Monoclinic Pt4TeSSe6 from first principles

Pt4TeSSe6 was derived from Pt2SSe3 (P2/m; itself made from PtSe2 by substitution) by replacing 50% of the S by Te in an ordered pattern.

Structure relaxed by PBE+D3(BJ) in the program VASP. Also run on that structure: MS2 (GPAW).

Computing times, on virtual CPUs of a shared server
Method | k-points | One run
PBE+D3(BJ) (VASP) | 5×8×3 | not given
MS2 (GPAW) | 5×8×3 | 3.5 min on 8 CPUs
One run is the wall time to compute the 12-atom cell from scratch, at fixed geometry with those k-points, plus any analysis of its bands, orbitals and charges, which differs between methods.

The density of states is a broadened average over interpolated bands, and can be 20% or more from the value at the Fermi level itself. The formation energy's elemental references include the S8 molecule.

Method | Formation energy (eV/atom) | Volume per atom (Å³) | Density of states within 0.4 eV of E_F (states/eV per atom)
PBE+D3(BJ) | −0.377 | 20.03 | 0.27
MS2 | n/a | n/a | 0.23

It has no band gap in PBE+D3(BJ), and the states at the Fermi level are mainly Pt d and Se p. The tight-binding model GFN1-xTB has no result, as its cell changes shape by over a third as it relaxes.

Its PBE+D3(BJ) energy of mixing from Pt2SSe3 and Pt2TeSe3 in the P2/m structure is +4 meV/atom.

The crystal is monoclinic, Pm (No. 6), with a = 6.551 Å, b = 3.786 Å, c = 9.693 Å, β = 90.1°. Its sites are Te 1a (0.338, 0, 0.894); S 1a (0.667, 0, 0.132); Se 1a (0.331, 0, 0.377), 1b (0.169, 1/2, 0.617), 1b (0.161, 1/2, 0.120), 1b (0.831, 1/2, 0.385), 1a (0.669, 0, 0.607), 1b (0.835, 1/2, 0.878); Pt 1a (0.999, 0, 0.747), 1a (0.993, 0, 0.251), 1b (0.507, 1/2, 0.745), 1b (0.502, 1/2, 0.248).